Relaxed structures: SrLa2ZrO6

One point defect at a time was put into SrLa2ZrO6: La vacancy (site 1 of 2); Sr-on-La antisite (site 1 of 2). The perfect cell has 70 atoms. Its lattice was held, and the atoms relaxed.

A neutral La vacancy (site 1 of 2) in SrLa2ZrO6 (R3), 70-atom cell, spin-polarized, relaxed in r2SCAN:
69
Lattice="-6.0335 6.9669 5.084 9.0503 1.7417 5.084 3.0168 8.7086 -5.084" pbc="T T T"
O 1.838 6.666 -1.742
O 5.377 8.705 -1.742
O 1.842 10.751 -1.742
La 3.019 8.707 -1.057
Sr 3.073 5.219 -0.029
Sr -0.028 10.405 -0.03
Sr 6.013 10.498 -0.03
O 3.856 7.345 0.837
O 1.42 8.664 0.837
O 3.781 10.113 0.837
O 0.707 2.021 0.945
O 4.455 3.382 0.867
O 9.965 10.049 0.945
O -2.308 10.126 0.868
O 6.912 12.613 0.867
O -1.616 14.052 0.946
O 0.899 4.832 0.956
O 6.848 4.884 0.967
O -2.208 7.303 0.968
O 7.435 8.81 0.956
O 0.723 12.481 0.955
O 4.415 13.935 0.967
La 2.958 1.636 1.513
La 0.028 6.934 1.546
La 6.05 7.005 1.545
La 2.978 12.184 1.545
La 9.174 12.191 1.513
La -3.076 12.296 1.514
Zr 3.019 8.707 2.294
Zr 0.006 3.469 2.379
Zr 9.062 8.717 2.379
Zr -0.011 13.936 2.379
Zr 6.012 3.572 2.484
Zr -2.925 8.683 2.485
Zr 5.97 13.867 2.484
O 5.14 5.298 3.208
O 1.906 7.218 3.243
O 4.866 8.489 3.244
O -0.995 8.575 3.209
O 2.285 10.416 3.243
O 4.911 12.249 3.208
O 1.85 3.183 3.303
O 8.388 10.458 3.303
O -1.181 12.482 3.303
O 4.886 2.068 3.406
O -0.623 5.195 3.391
O 7.882 7.31 3.391
O -3.664 10.41 3.407
O 1.798 13.618 3.39
O 7.835 13.644 3.407
O 7.653 3.492 3.625
O -3.815 7.302 3.625
O 5.219 15.329 3.625
La 2.909 5.207 4.047
La 6.105 10.362 4.048
La 0.042 10.553 4.047
La -2.963 5.149 4.129
La 9.091 5.306 4.129
La 2.928 15.667 4.129
Sr 0.075 6.994 5.04
Sr 5.974 7.015 5.039
Sr 3.007 12.113 5.039
O 3.963 6.211 6.017
O 0.388 9.138 6.018
O 4.71 10.776 6.018
O 7.422 5.379 6.086
O -2.066 6.559 6.085
O 3.7 14.185 6.086
Sr 3.019 8.707 9.783

A neutral La vacancy (site 1 of 2) in SrLa2ZrO6 (R3), 70-atom cell, spin-polarized, relaxed in PBEsol:
69
Lattice="-5.993 6.9201 5.0451 8.9895 1.73 5.0451 2.9965 8.6501 -5.0451" pbc="T T T"
O 1.838 6.62 -1.735
O 5.336 8.658 -1.735
O 1.822 10.669 -1.735
La 2.999 8.649 -1.049
Sr 3.04 5.204 -0.02
Sr -0.005 10.336 -0.02
Sr 5.962 10.408 -0.021
O 3.849 7.311 0.817
O 1.415 8.582 0.817
O 3.732 10.054 0.817
O 0.722 2.016 0.934
O 4.394 3.401 0.869
O 0.879 4.807 0.945
O 7.385 8.735 0.945
O 9.882 9.994 0.934
O -2.244 10.064 0.869
O 0.731 12.406 0.945
O 6.846 12.482 0.868
O -1.608 13.938 0.934
O 6.806 4.842 0.952
O -2.202 7.256 0.952
O 4.392 13.85 0.953
La 2.952 1.637 1.523
La 9.095 12.115 1.524
La -3.051 12.195 1.523
La 0.016 6.89 1.552
La 6.013 6.946 1.552
La 2.966 12.111 1.553
Zr 2.999 8.649 2.274
Zr 0.007 3.446 2.365
Zr 9.001 8.66 2.365
Zr -0.012 13.841 2.365
Zr 5.978 3.54 2.465
Zr -2.916 8.623 2.466
Zr 5.933 13.784 2.465
O 5.11 5.267 3.18
O 1.889 7.161 3.217
O 4.842 8.432 3.217
O -0.986 8.511 3.181
O 2.265 10.353 3.217
O 4.872 12.169 3.181
O 1.845 3.157 3.28
O 8.333 10.396 3.281
O -1.182 12.394 3.281
O 4.837 2.046 3.38
O -0.631 5.171 3.358
O 7.826 7.245 3.358
O -3.639 10.358 3.381
O 1.801 13.532 3.358
O 7.798 13.542 3.38
O 7.626 3.455 3.582
O -3.813 7.238 3.582
O 5.183 15.253 3.583
La 2.895 5.167 4.024
La 6.067 10.3 4.025
La 0.035 10.48 4.024
La -2.948 5.116 4.108
La 9.032 5.265 4.107
La 2.913 15.566 4.108
Sr 0.072 6.949 5.008
Sr 5.935 6.964 5.008
Sr 2.99 12.034 5.008
O 7.377 5.325 6.023
O 3.974 6.092 5.953
O -2.069 6.52 6.023
O 0.297 9.083 5.952
O 4.726 10.773 5.952
O 3.688 14.102 6.023
Sr 2.999 8.649 9.73

A neutral Sr-on-La antisite (site 1 of 2) in SrLa2ZrO6 (R3), 70-atom cell, spin-polarized, relaxed in r2SCAN:
{"group": "R3", "cell": {"a": 15.963, "c": 15.252}, "sites": [["La", "3a", 0, 0, 0.7318], ["La", "9b", 0.0473, 0.8082, 0.3965], ["La", "9b", 0.0477, 0.8099, 0.8969], ["La", "9b", 0.1415, 0.4284, 0.73], ["La", "9b", 0.1429, 0.4283, 0.2284], ["O", "9b", 0.0058, 0.3552, 0.1135], ["O", "9b", 0.0113, 0.6927, 0.2709], ["O", "9b", 0.019, 0.4576, 0.2717], ["O", "9b", 0.0286, 0.1285, 0.4499], ["O", "9b", 0.053, 0.1634, 0.7821], ["O", "9b", 0.0574, 0.5045, 0.938], ["O", "9b", 0.0636, 0.464, 0.6043], ["O", "9b", 0.0656, 0.1423, 0.1106], ["O", "9b", 0.1141, 0.0752, 0.6068], ["O", "9b", 0.1224, 0.7475, 0.7811], ["O", "9b", 0.1488, 0.7816, 0.1147], ["O", "9b", 0.1579, 0.1298, 0.273], ["O", "9b", 0.1587, 0.7559, 0.4481], ["O", "9b", 0.1609, 0.0839, 0.9387], ["Sr", "3a", 0, 0, 0.0042], ["Sr", "3a", 0, 0, 0.2266], ["Sr", "9b", 0.0483, 0.8111, 0.6682], ["Sr", "9b", 0.1449, 0.4313, 0.0007], ["Zr", "3a", 0, 0, 0.5114], ["Zr", "9b", 0.0468, 0.8093, 0.1766], ["Zr", "9b", 0.1428, 0.4285, 0.5103]]}

A neutral Sr-on-La antisite (site 1 of 2) in SrLa2ZrO6 (R3), 70-atom cell, spin-polarized, relaxed in PBEsol:
{"group": "R3", "cell": {"a": 15.856, "c": 15.135}, "sites": [["La", "3a", 0, 0, 0.7312], ["La", "9b", 0.047, 0.808, 0.3959], ["La", "9b", 0.0478, 0.8097, 0.8959], ["La", "9b", 0.1416, 0.4284, 0.7296], ["La", "9b", 0.1429, 0.4282, 0.2271], ["O", "9b", 0.0064, 0.3551, 0.1139], ["O", "9b", 0.0109, 0.6927, 0.2714], ["O", "9b", 0.019, 0.457, 0.2722], ["O", "9b", 0.0287, 0.1291, 0.4498], ["O", "9b", 0.0537, 0.1632, 0.7824], ["O", "9b", 0.0564, 0.5045, 0.9388], ["O", "9b", 0.0643, 0.4647, 0.6048], ["O", "9b", 0.0646, 0.1416, 0.1108], ["O", "9b", 0.1141, 0.0745, 0.6073], ["O", "9b", 0.1224, 0.7482, 0.7813], ["O", "9b", 0.1496, 0.782, 0.1149], ["O", "9b", 0.1574, 0.1295, 0.2735], ["O", "9b", 0.1579, 0.755, 0.4484], ["O", "9b", 0.1616, 0.0847, 0.9394], ["Sr", "3a", 0, 0, 0.0036], ["Sr", "3a", 0, 0, 0.2265], ["Sr", "9b", 0.0482, 0.8111, 0.6674], ["Sr", "9b", 0.1447, 0.4313, 0.9997], ["Zr", "3a", 0, 0, 0.511], ["Zr", "9b", 0.0467, 0.8095, 0.1766], ["Zr", "9b", 0.143, 0.4285, 0.51]]}
